Relaxed structures: LiScS2

One point defect at a time was put into LiScS2: Sc-on-Li antisite (4-fold site); Li vacancy (3-fold site); S vacancy (site 1 of 6). The perfect cell has 36 atoms. Its lattice was held, and the atoms relaxed.

A neutral Sc-on-Li antisite (4-fold site) in LiScS2 (P3m1), 36-atom cell, spin-polarized, relaxed in PBE+D3(BJ) (VASP):
{"group": "P31m", "cell": {"a": 6.792, "c": 18.297}, "sites": [["Li", "2b", "1/3", "2/3", 0.6175], ["Li", "3c", 0, 0.3428, 0.9453], ["Li", "3c", 0, 0.3436, 0.5233], ["S", "1a", 0, 0, 0.5094], ["S", "1a", 0, 0, 0.7946], ["S", "2b", "1/3", "2/3", 0.4904], ["S", "2b", "1/3", "2/3", 0.8265], ["S", "3c", 0, 0.3353, 0.1558], ["S", "3c", 0, 0.3605, 0.6662], ["S", "3c", 0, 0.676, 0.9752], ["S", "3c", 0, 0.6796, 0.3165], ["Sc", "1a", 0, 0, 0.3757], ["Sc", "1a", 0, 0, 0.6469], ["Sc", "2b", "1/3", "2/3", 0.3606], ["Sc", "3c", 0, 0.6395, 0.7606], ["Sc", "3c", 0, 0.6686, 0.1016]]}

A neutral Li vacancy (3-fold site) in LiScS2 (P3m1), 36-atom cell, spin-polarized, relaxed in PBE+D3(BJ) (VASP):
{"group": "P31m", "cell": {"a": 6.792, "c": 18.297}, "sites": [["Li", "1a", 0, 0, 0.529], ["Li", "2b", "1/3", "2/3", 0.5291], ["Li", "2b", "1/3", "2/3", 0.9367], ["Li", "3c", 0, 0.6659, 0.6259], ["S", "1a", 0, 0, 0.1586], ["S", "1a", 0, 0, 0.6686], ["S", "2b", "1/3", "2/3", 0.1545], ["S", "2b", "1/3", "2/3", 0.6681], ["S", "3c", 0, 0.3155, 0.9741], ["S", "3c", 0, 0.3337, 0.3173], ["S", "3c", 0, 0.6629, 0.8171], ["S", "3c", 0, 0.6669, 0.4968], ["Sc", "3c", 0, 0.33, 0.1011], ["Sc", "3c", 0, 0.3315, 0.7567], ["Sc", "3c", 0, 0.6669, 0.3687]]}

A neutral S vacancy (site 1 of 6) in LiScS2 (P3m1), 36-atom cell, spin-polarized, relaxed in PBE+D3(BJ) (VASP):
{"group": "P31m", "cell": {"a": 6.792, "c": 18.297}, "sites": [["Li", "3c", 0, 0.3338, 0.6222], ["Li", "3c", 0, 0.548, 0.9265], ["Li", "3c", 0, 0.6695, 0.5228], ["S", "1a", 0, 0, 0.3195], ["S", "2b", "1/3", "2/3", 0.3102], ["S", "2b", "1/3", "2/3", 0.9941], ["S", "3c", 0, 0.3299, 0.823], ["S", "3c", 0, 0.3365, 0.4952], ["S", "3c", 0, 0.6671, 0.6701], ["S", "3c", 0, 0.7003, 0.1585], ["Sc", "1a", 0, 0, 0.0867], ["Sc", "1a", 0, 0, 0.7543], ["Sc", "2b", "1/3", "2/3", 0.1238], ["Sc", "2b", "1/3", "2/3", 0.7536], ["Sc", "3c", 0, 0.3364, 0.3652]]}
